Magnetic moments of Sm2MnPd2Sb4 (I4/mmm)

The starting structure is that of Ca2Pd3Sb4 (I4/mmm), with Ca replaced by Sm, and the Pd on one of its sites replaced by Mn.

VASP relaxed the atoms and the lattice in PBE, with PBE PAW potentials (Mn_pv, Pd, Sb, Sm_3), a 520 eV cutoff, Gaussian smearing of 0.1 eV and 6×6×6 k-points along the computed cell's own vectors. The spins are collinear and spin–orbit coupling is left out, so no moment has an orbital part. An atom's moment is the part within a sphere round it, so the atoms' moments needn't add up to the cell's. In a test, such moments on V to Ni lay typically 0.2 to 0.4 μB from measured ordered moments. In a test, a search of spin orders like the one below ended with antiparallel spins for three in four known antiferromagnets, and with parallel ones for seven in eight ferromagnets.

Computing times, on virtual CPUs of a shared Intel Xeon server
Method | k-points | Work | Runs | Total CPU time
PBE (VASP) | 6×6×6 | 1 cell of 18 atoms, relaxed | 4 | 4.2 h
A total includes any relaxation, mostly from another method's geometry, and further runs for band edges, spin states, other properties or references, whose cells and meshes can differ.

The 4f electrons of Sm are frozen in the core, as in Sm³⁺, so no computed moment includes theirs. By Hund's rules the free ion has 0.71 μB, from spin and orbit together, and a crystal's field can lower that. The PBE formation energy is against the pure elements, each relaxed by the same method, and has no fitted corrections. In a test on known compounds, such values lay typically 0.05 eV per atom from measured enthalpies, and over 0.18 in one case of ten. It doesn't show whether the crystal is stable against other compounds.

Property | Method and value
Net spin moment of the 18-atom cell, without the 4f electrons of Sm | PBE gives 7.10 μB
Formation energy | PBE gives −0.673 eV/atom
Volume | PBE gives 23.29 Å³ per atom

In PBE the state given has parallel spins, and no gap or one of under 0.1 eV. Its spins started with sizes of 4 μB on Mn. The crystal was first relaxed from a start with parallel spins, and one other pattern of signs was then tried at that geometry. The first state is the one given. The other had antiparallel spins that cancel, and lay 6 meV per atom of Mn above it. So small a difference leaves the true order open. The relaxation kept the symmetry of the atoms and their starting spins. Any distortions of under 0.02 Å were then averaged out.

The crystal is tetragonal, I4/mmm (No. 139), with a = 4.412 Å, c = 43.060 Å. These and the sites are of the conventional cell, and the computed one has 18 atoms.

Element | Site | Position | Spin moment in PBE, without the 4f electrons of Sm (μB)
Mn | 4d | 0, 1/2, 1/4 | 3.42
Pd | 4e | 0, 0, 0.3467 | −0.01
Pd | 4c | 0, 1/2, 0 | 0.00
Sb | 8g | 0, 1/2, 0.1162 | 0.01
Sb | 4e | 0, 0, 0.2863 | −0.05
Sb | 4e | 0, 0, 0.4609 | 0.00
Sm | 4e | 0, 0, 0.1835 | −0.02
Sm | 4e | 0, 0, 0.0567 | 0.01